Relaxed structures: YTi2Rh2

One point defect at a time was put into YTi2Rh2: Ti vacancy; Rh vacancy; H interstitial. The perfect cell has 25 atoms. Its lattice was held, and the atoms relaxed.

A neutral Ti vacancy in YTi2Rh2 (I4/mmm), 25-atom cell, relaxed in r2SCAN:
{"group": "I-4", "cell": {"a": 9.459, "c": 10.612}, "sites": [["Rh", "4e", 0, 0, 0.3785], ["Rh", "8g", 0.1024, 0.2933, 0.1187], ["Rh", "8g", 0.104, 0.2978, 0.8749], ["Ti", "2d", 0, 0.5, 0.75], ["Ti", "8g", 0.0964, 0.7906, 0.2523], ["Ti", "8g", 0.0975, 0.803, 0.7515], ["Y", "2a", 0, 0, 0], ["Y", "8g", 0.1049, 0.303, 0.5019]]}

A neutral Ti vacancy in YTi2Rh2 (I4/mmm), 25-atom cell, relaxed in PBEsol:
{"group": "I-4", "cell": {"a": 9.384, "c": 10.518}, "sites": [["Rh", "4e", 0, 0, 0.378], ["Rh", "8g", 0.101, 0.2968, 0.119], ["Rh", "8g", 0.1038, 0.2977, 0.875], ["Ti", "2d", 0, 0.5, 0.75], ["Ti", "8g", 0.0965, 0.7908, 0.2519], ["Ti", "8g", 0.0987, 0.8031, 0.7523], ["Y", "2a", 0, 0, 0], ["Y", "8g", 0.104, 0.302, 0.5026]]}

A neutral Rh vacancy in YTi2Rh2 (I4/mmm), 25-atom cell, relaxed in r2SCAN:
{"group": "I4", "cell": {"a": 9.459, "c": 10.612}, "sites": [["Rh", "2a", 0, 0, 0.4076], ["Rh", "8c", 0.1007, 0.2967, 0.9254], ["Rh", "8c", 0.1012, 0.2985, 0.6767], ["Ti", "4b", 0, 0.5, 0.0522], ["Ti", "8c", 0.0983, 0.8014, 0.053], ["Ti", "8c", 0.1001, 0.8021, 0.5448], ["Y", "2a", 0, 0, 0.8003], ["Y", "8c", 0.1042, 0.3075, 0.3025]]}

A neutral Rh vacancy in YTi2Rh2 (I4/mmm), 25-atom cell, relaxed in PBEsol:
{"group": "I4", "cell": {"a": 9.384, "c": 10.518}, "sites": [["Rh", "2a", 0, 0, 0.3993], ["Rh", "8c", 0.1002, 0.2962, 0.9251], ["Rh", "8c", 0.1008, 0.2975, 0.6757], ["Ti", "4b", 0, 0.5, 0.0508], ["Ti", "8c", 0.096, 0.8062, 0.0605], ["Ti", "8c", 0.0997, 0.8029, 0.541], ["Y", "2a", 0, 0, 0.8019], ["Y", "8c", 0.1074, 0.3123, 0.3025]]}

A neutral H interstitial in YTi2Rh2 (I4/mmm), 25-atom cell, relaxed in r2SCAN:
26
Lattice="-2.115 6.345 5.3059 -6.345 -2.115 5.3059 2.115 -6.345 5.3059" pbc="T T T"
Y 0 0 0.003
Ti 0.013 -2.121 2.66
Ti -2.106 -0.006 2.66
Rh 0 0 4.023
Y -2.127 -2.093 5.309
Y -2.09 2.109 5.316
Rh -4.235 -4.235 6.605
Rh 0.005 -4.225 6.605
Rh -4.233 -0.02 6.637
Rh 0 0 6.619
Rh -4.227 4.25 6.637
Ti -2.115 -4.23 7.931
Ti -4.239 -2.109 7.965
Ti -0.008 -2.11 7.966
Ti -6.358 0.006 7.966
Ti -2.114 -0.012 7.997
Ti -4.23 2.115 7.98
Rh -2.113 -6.333 9.334
Rh -2.116 -2.127 9.334
Rh -6.351 2.108 9.325
Rh -2.109 2.122 9.325
H -2.115 -4.23 9.83
Y -4.255 -4.224 10.622
Y -4.218 -0.022 10.615
Ti -4.231 -2.103 13.303
Ti -6.337 -0.005 13.272

A neutral H interstitial in YTi2Rh2 (I4/mmm), 25-atom cell, relaxed in PBEsol:
26
Lattice="-2.0984 6.2952 5.2591 -6.2952 -2.0984 5.2591 2.0984 -6.2952 5.2591" pbc="T T T"
Y 0 0 0.002
Ti 0.008 -2.102 2.633
Ti -2.094 -0.004 2.638
Rh 0 0 3.987
Y -2.107 -2.079 5.259
Y -2.06 2.091 5.272
Rh -4.204 -4.201 6.543
Rh 0.007 -4.193 6.543
Rh -4.196 -0.016 6.573
Rh 0 0 6.561
Rh -4.197 4.213 6.573
Ti -2.098 -4.197 7.858
Ti -4.201 -2.095 7.897
Ti -0.008 -2.097 7.902
Ti -6.304 0.004 7.892
Ti -2.096 -0.012 7.925
Ti -4.197 2.098 7.901
Rh -6.299 2.091 9.241
Rh -2.095 2.105 9.241
Rh -2.097 -6.274 9.256
Rh -2.1 -2.12 9.256
H -2.098 -4.197 9.763
Y -4.235 -4.19 10.531
Y -4.189 -0.019 10.518
Ti -4.199 -2.086 13.184
Ti -6.287 -0.001 13.162
